Relaxed structures: Zn4STe3

In Zn4STe3, every Zn atom was replaced by Cd or Hg. Each began in the structure of Zn4STe3, and the atoms and the lattice relaxed within its symmetry.

Zn4STe3 (P3m1), relaxed in PBEsol+D3(BJ) (GPAW):
{"group": "P3m1", "cell": {"a": 4.109, "c": 13.507}, "sites": [["S", "1a", 0, 0, 0.4394], ["Te", "1a", 0, 0, 0.9361], ["Te", "1c", "2/3", "1/3", 0.1972], ["Te", "1c", "2/3", "1/3", 0.6747], ["Zn", "1a", 0, 0, 0.2691], ["Zn", "1a", 0, 0, 0.7451], ["Zn", "1c", "2/3", "1/3", 0.0064], ["Zn", "1c", "2/3", "1/3", 0.4821]]}

Zn4STe3 (P3m1), relaxed in LDA (CP2K):
{"group": "P3m1", "cell": {"a": 4.135, "c": 13.574}, "sites": [["S", "1a", 0, 0, 0.4387], ["Te", "1a", 0, 0, 0.9363], ["Te", "1c", "2/3", "1/3", 0.1977], ["Te", "1c", "2/3", "1/3", 0.6748], ["Zn", "1a", 0, 0, 0.269], ["Zn", "1a", 0, 0, 0.7449], ["Zn", "1c", "2/3", "1/3", 0.0065], ["Zn", "1c", "2/3", "1/3", 0.4821]]}

Cd4STe3 (P3m1), relaxed in PBEsol+D3(BJ) (GPAW):
{"group": "P3m1", "cell": {"a": 4.403, "c": 14.439}, "sites": [["Cd", "1a", 0, 0, 0.2686], ["Cd", "1a", 0, 0, 0.7448], ["Cd", "1c", "2/3", "1/3", 0.0065], ["Cd", "1c", "2/3", "1/3", 0.4815], ["S", "1a", 0, 0, 0.4415], ["Te", "1a", 0, 0, 0.9357], ["Te", "1c", "2/3", "1/3", 0.1973], ["Te", "1c", "2/3", "1/3", 0.674]]}

Cd4STe3 (P3m1), relaxed in LDA (CP2K):
{"group": "P3m1", "cell": {"a": 4.446, "c": 14.561}, "sites": [["Cd", "1a", 0, 0, 0.2681], ["Cd", "1a", 0, 0, 0.7447], ["Cd", "1c", "2/3", "1/3", 0.0062], ["Cd", "1c", "2/3", "1/3", 0.4823], ["S", "1a", 0, 0, 0.4408], ["Te", "1a", 0, 0, 0.9359], ["Te", "1c", "2/3", "1/3", 0.1974], ["Te", "1c", "2/3", "1/3", 0.6746]]}

Hg4STe3 (P3m1), relaxed in PBEsol+D3(BJ) (GPAW):
{"group": "P3m1", "cell": {"a": 4.439, "c": 14.572}, "sites": [["Hg", "1a", 0, 0, 0.2672], ["Hg", "1a", 0, 0, 0.7455], ["Hg", "1c", "2/3", "1/3", 0.0067], ["Hg", "1c", "2/3", "1/3", 0.4825], ["S", "1a", 0, 0, 0.4409], ["Te", "1a", 0, 0, 0.9357], ["Te", "1c", "2/3", "1/3", 0.1964], ["Te", "1c", "2/3", "1/3", 0.675]]}
